Relaxed structures: CdInAlS4

One point defect at a time was put into a sheet of CdInAlS4: In-on-S antisite (next to 3 Al); S vacancy (next to 3 Cd and 1 In). The perfect cell has 28 atoms. Its lattice was held, and the atoms relaxed.

A sheet of CdInAlS4, relaxed in PBE (GPAW):
28
Lattice="7.7688 0 0 -3.8844 6.728 0 0 0 22.4678" pbc="T T F"
S 0 2.243 6.486
S 3.884 2.243 6.486
S -1.942 5.607 6.486
S 1.942 5.607 6.486
In 0 0 7.653
In 3.884 0 7.653
In -1.942 3.364 7.653
In 1.942 3.364 7.653
S 0 0 10.05
S 3.884 0 10.05
S -1.942 3.364 10.05
S 1.942 3.364 10.05
Cd 0 2.243 11.479
Cd 3.884 2.243 11.479
Cd -1.942 5.607 11.479
Cd 1.942 5.607 11.479
S 1.942 1.121 12.928
S 5.827 1.121 12.928
S 0 4.485 12.928
S 3.884 4.485 12.928
Al 1.942 1.121 15.11
Al 5.827 1.121 15.11
Al 0 4.485 15.11
Al 3.884 4.485 15.11
S 0 2.243 16.003
S 3.884 2.243 16.003
S -1.942 5.607 16.003
S 1.942 5.607 16.003

A neutral In-on-S antisite (next to 3 Al) in a sheet of CdInAlS4, 28-atom cell, relaxed in PBE (GPAW):
28
Lattice="7.7688 0 0 -3.8844 6.728 0 0 0 22.4678" pbc="T T F"
S 0 2.243 6.483
S 3.884 2.25 6.476
S -1.949 5.603 6.476
S 1.949 5.603 6.476
In 0 0.001 7.649
In 3.884 0 7.628
In -1.942 3.364 7.649
In 1.942 3.364 7.649
S 0 0.001 10.049
S 3.884 0 10.026
S -1.941 3.364 10.049
S 1.941 3.364 10.049
Cd 0 2.243 11.476
Cd 3.884 2.237 11.472
Cd -1.937 5.609 11.472
Cd 1.937 5.609 11.472
S 1.967 1.107 12.926
S 5.802 1.107 12.926
S 0 4.514 12.926
S 3.884 4.485 12.925
Al 2.123 1.017 15.127
Al 5.646 1.017 15.127
Al 3.884 4.485 15.103
Al 0 4.694 15.127
In 0 2.243 15.95
S 3.884 2.247 16.05
S -1.946 5.605 16.05
S 1.946 5.605 16.05

A neutral S vacancy (next to 3 Cd and 1 In) in a sheet of CdInAlS4, 28-atom cell, relaxed in PBE (GPAW):
27
Lattice="7.7688 0 0 -3.8844 6.728 0 0 0 22.4678" pbc="T T F"
S 3.884 2.243 6.501
S 0 2.044 6.72
S -2.114 5.706 6.72
S 2.114 5.706 6.72
In -1.9 3.388 7.543
In 1.9 3.388 7.543
In 0 6.679 7.543
In 0 0 8.604
S -1.937 3.367 10.019
S 1.937 3.367 10.019
S 0 6.722 10.019
Cd 3.884 2.243 11.347
Cd 0 2.305 11.43
Cd -1.888 5.576 11.43
Cd 1.888 5.576 11.43
S 1.911 1.103 12.814
S 5.858 1.103 12.814
S 3.884 4.522 12.814
S 0 4.485 12.944
Al 1.924 1.111 15.004
Al 5.845 1.111 15.004
Al 3.884 4.506 15.004
Al 0 4.485 15.11
S 0 2.224 15.946
S 3.884 2.243 15.853
S -1.959 5.616 15.946
S 1.959 5.616 15.946
